Relaxed structures: Ti3TaAl2N2

In Ti3TaAl2N2, one N atom in 8 (next to 3 Ta and 3 Ti) was replaced by C, O or S. All runs used one cell of 32 atoms, in which the atoms and the lattice relaxed.

Ti3TaAl2N2 (P3m1), relaxed in r2SCAN+D3(BJ):
{"group": "P3m1", "cell": {"a": 2.966, "c": 13.702}, "sites": [["Al", "1a", 0, 0, 0.3451], ["Al", "1b", "1/3", "2/3", 0.839], ["N", "1c", "2/3", "1/3", 0.084], ["N", "1c", "2/3", "1/3", 0.5921], ["Ta", "1b", "1/3", "2/3", 0.1812], ["Ti", "1a", 0, 0, 0.6769], ["Ti", "1a", 0, 0, 0.9999], ["Ti", "1b", "1/3", "2/3", 0.5065]]}

Ti3TaAl2N2 (P3m1), relaxed in HSE06:
{"group": "P3m1", "cell": {"a": 2.972, "c": 13.706}, "sites": [["Al", "1a", 0, 0, 0.3451], ["Al", "1c", "2/3", "1/3", 0.8393], ["N", "1b", "1/3", "2/3", 0.0835], ["N", "1b", "1/3", "2/3", 0.5924], ["Ta", "1c", "2/3", "1/3", 0.1803], ["Ti", "1a", 0, 0, 0.0006], ["Ti", "1a", 0, 0, 0.6764], ["Ti", "1c", "2/3", "1/3", 0.5074]]}

C substituting for N (next to 3 Ta and 3 Ti) in Ti3TaAl2N2 (P3m1), 1 in 8, relaxed in r2SCAN:
{"group": "P3m1", "cell": {"a": 5.982, "c": 13.755}, "sites": [["Al", "1b", "1/3", "2/3", 0.1616], ["Al", "1c", "2/3", "1/3", 0.6549], ["Al", "3d", 0.1666, 0.3332, 0.6551], ["Al", "3d", 0.3342, 0.1671, 0.1611], ["C", "1a", 0, 0, 0.9153], ["N", "1a", 0, 0, 0.4081], ["N", "3d", 0.0001, 0.5, 0.4081], ["N", "3d", 0.0005, 0.5003, 0.9156], ["Ta", "1b", "1/3", "2/3", 0.8189], ["Ta", "3d", 0.3329, 0.1664, 0.8198], ["Ti", "1b", "1/3", "2/3", 0.493], ["Ti", "1c", "2/3", "1/3", 0.3241], ["Ti", "1c", "2/3", "1/3", 0.9986], ["Ti", "3d", 0.1666, 0.3333, 0.3239], ["Ti", "3d", 0.1674, 0.3348, 0.9987], ["Ti", "3d", 0.3333, 0.1666, 0.4931]]}

C substituting for N (next to 3 Ta and 3 Ti) in Ti3TaAl2N2 (P3m1), 1 in 8, relaxed in PBEsol:
{"group": "P3m1", "cell": {"a": 5.964, "c": 13.661}, "sites": [["Al", "1b", "1/3", "2/3", 0.1617], ["Al", "1c", "2/3", "1/3", 0.6545], ["Al", "3d", 0.1667, 0.3333, 0.6549], ["Al", "3d", 0.3341, 0.167, 0.1611], ["C", "1a", 0, 0, 0.9154], ["N", "1a", 0, 0, 0.4081], ["N", "3d", 0.0001, 0.5, 0.4081], ["N", "3d", 0.0004, 0.5002, 0.9156], ["Ta", "1b", "1/3", "2/3", 0.8201], ["Ta", "3d", 0.3332, 0.1666, 0.8205], ["Ti", "1b", "1/3", "2/3", 0.4924], ["Ti", "1c", "2/3", "1/3", 0.3246], ["Ti", "1c", "2/3", "1/3", 0.9977], ["Ti", "3d", 0.1666, 0.3333, 0.3245], ["Ti", "3d", 0.1675, 0.3351, 0.9982], ["Ti", "3d", 0.3333, 0.1666, 0.4925]]}

C substituting for N (next to 3 Ta and 3 Ti) in Ti3TaAl2N2 (P3m1), 1 in 8, relaxed in r2SCAN+D3(BJ):
{"group": "P3m1", "cell": {"a": 5.953, "c": 13.685}, "sites": [["Al", "1b", "1/3", "2/3", 0.1617], ["Al", "1c", "2/3", "1/3", 0.6546], ["Al", "3d", 0.1666, 0.3332, 0.6548], ["Al", "3d", 0.3341, 0.1671, 0.1611], ["C", "1a", 0, 0, 0.9156], ["N", "1a", 0, 0, 0.408], ["N", "3d", 0.0001, 0.5, 0.408], ["N", "3d", 0.0005, 0.5002, 0.9158], ["Ta", "1b", "1/3", "2/3", 0.8186], ["Ta", "3d", 0.3329, 0.1665, 0.8194], ["Ti", "1b", "1/3", "2/3", 0.4933], ["Ti", "1c", "2/3", "1/3", 0.3236], ["Ti", "1c", "2/3", "1/3", 0.9992], ["Ti", "3d", 0.1666, 0.3332, 0.3234], ["Ti", "3d", 0.1674, 0.3348, 0.9993], ["Ti", "3d", 0.3333, 0.1666, 0.4934]]}

C substituting for N (next to 3 Ta and 3 Ti) in Ti3TaAl2N2 (P3m1), 1 in 8, relaxed in HSE06:
{"group": "P3m1", "cell": {"a": 5.964, "c": 13.699}, "sites": [["Al", "1b", "1/3", "2/3", 0.1616], ["Al", "1c", "2/3", "1/3", 0.6545], ["Al", "3d", 0.1666, 0.3331, 0.6548], ["Al", "3d", 0.3344, 0.1672, 0.161], ["C", "1a", 0, 0, 0.9162], ["N", "1a", 0, 0, 0.4079], ["N", "3d", 0.0002, 0.5001, 0.4078], ["N", "3d", 0.0006, 0.5003, 0.9164], ["Ta", "1b", "1/3", "2/3", 0.8196], ["Ta", "3d", 0.333, 0.1665, 0.8204], ["Ti", "1b", "1/3", "2/3", 0.4924], ["Ti", "1c", "2/3", "1/3", 0.3241], ["Ti", "1c", "2/3", "1/3", 0.9982], ["Ti", "3d", 0.1666, 0.3332, 0.324], ["Ti", "3d", 0.1674, 0.3349, 0.9984], ["Ti", "3d", 0.3333, 0.1667, 0.4925]]}

O substituting for N (next to 3 Ta and 3 Ti) in Ti3TaAl2N2 (P3m1), 1 in 8, relaxed in r2SCAN:
{"group": "P3m1", "cell": {"a": 5.938, "c": 13.85}, "sites": [["Al", "1b", "1/3", "2/3", 0.1623], ["Al", "1c", "2/3", "1/3", 0.6537], ["Al", "3d", 0.1673, 0.3346, 0.6544], ["Al", "3d", 0.3337, 0.1668, 0.1614], ["N", "1a", 0, 0, 0.4079], ["N", "3d", 0, 0.5, 0.4079], ["N", "3d", 0.5005, 0.0011, 0.9152], ["O", "1a", 0, 0, 0.9164], ["Ta", "1b", "1/3", "2/3", 0.8196], ["Ta", "3d", 0.338, 0.169, 0.8164], ["Ti", "1b", "1/3", "2/3", 0.4931], ["Ti", "1c", "2/3", "1/3", 0.3236], ["Ti", "1c", "2/3", "1/3", 0.9996], ["Ti", "3d", 0.1666, 0.3333, 0.3235], ["Ti", "3d", 0.1701, 0.3401, 0.003], ["Ti", "3d", 0.3333, 0.1666, 0.4929]]}

O substituting for N (next to 3 Ta and 3 Ti) in Ti3TaAl2N2 (P3m1), 1 in 8, relaxed in PBEsol:
{"group": "P3m1", "cell": {"a": 5.929, "c": 13.718}, "sites": [["Al", "1b", "1/3", "2/3", 0.1617], ["Al", "1c", "2/3", "1/3", 0.654], ["Al", "3d", 0.1672, 0.3344, 0.6544], ["Al", "3d", 0.3333, 0.1667, 0.1612], ["N", "1a", 0, 0, 0.4079], ["N", "3d", 0, 0.5, 0.4079], ["N", "3d", 0.5005, 0.001, 0.9155], ["O", "1a", 0, 0, 0.9173], ["Ta", "1b", "1/3", "2/3", 0.8206], ["Ta", "3d", 0.3376, 0.1688, 0.818], ["Ti", "1b", "1/3", "2/3", 0.4926], ["Ti", "1c", "2/3", "1/3", 0.3239], ["Ti", "1c", "2/3", "1/3", 0.9988], ["Ti", "3d", 0.1666, 0.3333, 0.324], ["Ti", "3d", 0.1696, 0.3391, 0.0011], ["Ti", "3d", 0.3334, 0.1667, 0.4925]]}

O substituting for N (next to 3 Ta and 3 Ti) in Ti3TaAl2N2 (P3m1), 1 in 8, relaxed in r2SCAN+D3(BJ):
{"group": "P3m1", "cell": {"a": 5.908, "c": 13.785}, "sites": [["Al", "1b", "1/3", "2/3", 0.1624], ["Al", "1c", "2/3", "1/3", 0.6534], ["Al", "3d", 0.1673, 0.3345, 0.6541], ["Al", "3d", 0.3338, 0.1669, 0.1615], ["N", "1a", 0, 0, 0.4078], ["N", "3d", 0, 0.5, 0.4078], ["N", "3d", 0.5005, 0.001, 0.9153], ["O", "1a", 0, 0, 0.9166], ["Ta", "1b", "1/3", "2/3", 0.8192], ["Ta", "3d", 0.3376, 0.1688, 0.816], ["Ti", "1b", "1/3", "2/3", 0.4934], ["Ti", "1c", "2/3", "1/3", 0.0002], ["Ti", "1c", "2/3", "1/3", 0.3233], ["Ti", "3d", 0.1666, 0.3333, 0.3231], ["Ti", "3d", 0.17, 0.3399, 0.0037], ["Ti", "3d", 0.3332, 0.1666, 0.4932]]}

O substituting for N (next to 3 Ta and 3 Ti) in Ti3TaAl2N2 (P3m1), 1 in 8, relaxed in HSE06:
{"group": "P3m1", "cell": {"a": 5.923, "c": 13.774}, "sites": [["Al", "1b", "1/3", "2/3", 0.1623], ["Al", "1c", "2/3", "1/3", 0.6535], ["Al", "3d", 0.1672, 0.3345, 0.6542], ["Al", "3d", 0.3333, 0.1666, 0.1612], ["N", "1a", 0, 0, 0.4075], ["N", "3d", 0, 0.5, 0.4076], ["N", "3d", 0.5007, 0.0013, 0.916], ["O", "1a", 0, 0, 0.9169], ["Ta", "1b", "1/3", "2/3", 0.8203], ["Ta", "3d", 0.3375, 0.1688, 0.8171], ["Ti", "1b", "1/3", "2/3", 0.4927], ["Ti", "1c", "2/3", "1/3", 0.3236], ["Ti", "1c", "2/3", "1/3", 0.9995], ["Ti", "3d", 0.1667, 0.3333, 0.3236], ["Ti", "3d", 0.1703, 0.3407, 0.0028], ["Ti", "3d", 0.3333, 0.1666, 0.4923]]}

S substituting for N (next to 3 Ta and 3 Ti) in Ti3TaAl2N2 (P3m1), 1 in 8, relaxed in r2SCAN:
{"group": "P3m1", "cell": {"a": 6.025, "c": 13.863}, "sites": [["Al", "1b", "1/3", "2/3", 0.1679], ["Al", "1c", "2/3", "1/3", 0.65], ["Al", "3d", 0.1682, 0.3364, 0.6528], ["Al", "3d", 0.3398, 0.1699, 0.1629], ["N", "1a", 0, 0, 0.4081], ["N", "3d", 0.0004, 0.5002, 0.4081], ["N", "3d", 0.501, 0.0019, 0.9133], ["S", "1a", 0, 0, 0.921], ["Ta", "1b", "1/3", "2/3", 0.8183], ["Ta", "3d", 0.3459, 0.173, 0.8125], ["Ti", "1b", "1/3", "2/3", 0.4919], ["Ti", "1c", "2/3", "1/3", 0.3257], ["Ti", "1c", "2/3", "1/3", 0.9965], ["Ti", "3d", 0.1664, 0.3328, 0.3248], ["Ti", "3d", 0.1808, 0.3616, 0.0073], ["Ti", "3d", 0.3329, 0.1665, 0.492]]}

S substituting for N (next to 3 Ta and 3 Ti) in Ti3TaAl2N2 (P3m1), 1 in 8, relaxed in PBEsol:
{"group": "P3m1", "cell": {"a": 6.015, "c": 13.732}, "sites": [["Al", "1b", "1/3", "2/3", 0.1676], ["Al", "1c", "2/3", "1/3", 0.6501], ["Al", "3d", 0.1679, 0.3358, 0.6528], ["Al", "3d", 0.3388, 0.1694, 0.1626], ["N", "1a", 0, 0, 0.4081], ["N", "3d", 0.0004, 0.5002, 0.4081], ["N", "3d", 0.5009, 0.0018, 0.9135], ["S", "1a", 0, 0, 0.9217], ["Ta", "1b", "1/3", "2/3", 0.8195], ["Ta", "3d", 0.3457, 0.1728, 0.8141], ["Ti", "1b", "1/3", "2/3", 0.4914], ["Ti", "1c", "2/3", "1/3", 0.3261], ["Ti", "1c", "2/3", "1/3", 0.9957], ["Ti", "3d", 0.1664, 0.3327, 0.3253], ["Ti", "3d", 0.1808, 0.3616, 0.0054], ["Ti", "3d", 0.3329, 0.1665, 0.4915]]}

S substituting for N (next to 3 Ta and 3 Ti) in Ti3TaAl2N2 (P3m1), 1 in 8, relaxed in r2SCAN+D3(BJ):
{"group": "P3m1", "cell": {"a": 5.993, "c": 13.8}, "sites": [["Al", "1b", "1/3", "2/3", 0.1681], ["Al", "1c", "2/3", "1/3", 0.6497], ["Al", "3d", 0.1682, 0.3364, 0.6525], ["Al", "3d", 0.3399, 0.1699, 0.163], ["N", "1a", 0, 0, 0.408], ["N", "3d", 0.0004, 0.5002, 0.408], ["N", "3d", 0.5009, 0.0018, 0.9134], ["S", "1a", 0, 0, 0.9213], ["Ta", "1b", "1/3", "2/3", 0.818], ["Ta", "3d", 0.3456, 0.1728, 0.812], ["Ti", "1b", "1/3", "2/3", 0.4921], ["Ti", "1c", "2/3", "1/3", 0.3254], ["Ti", "1c", "2/3", "1/3", 0.9971], ["Ti", "3d", 0.1663, 0.3327, 0.3244], ["Ti", "3d", 0.1807, 0.3615, 0.0081], ["Ti", "3d", 0.3329, 0.1664, 0.4922]]}

S substituting for N (next to 3 Ta and 3 Ti) in Ti3TaAl2N2 (P3m1), 1 in 8, relaxed in HSE06:
{"group": "P3m1", "cell": {"a": 6.007, "c": 13.792}, "sites": [["Al", "1b", "1/3", "2/3", 0.1675], ["Al", "1c", "2/3", "1/3", 0.65], ["Al", "3d", 0.1681, 0.3362, 0.6525], ["Al", "3d", 0.3403, 0.1702, 0.1628], ["N", "1a", 0, 0, 0.4078], ["N", "3d", 0.0006, 0.5003, 0.4077], ["N", "3d", 0.5012, 0.0023, 0.9141], ["S", "1a", 0, 0, 0.922], ["Ta", "1b", "1/3", "2/3", 0.8186], ["Ta", "3d", 0.3454, 0.1727, 0.8132], ["Ti", "1b", "1/3", "2/3", 0.4915], ["Ti", "1c", "2/3", "1/3", 0.3258], ["Ti", "1c", "2/3", "1/3", 0.996], ["Ti", "3d", 0.1663, 0.3327, 0.3248], ["Ti", "3d", 0.1807, 0.3615, 0.0072], ["Ti", "3d", 0.3328, 0.1664, 0.4914]]}
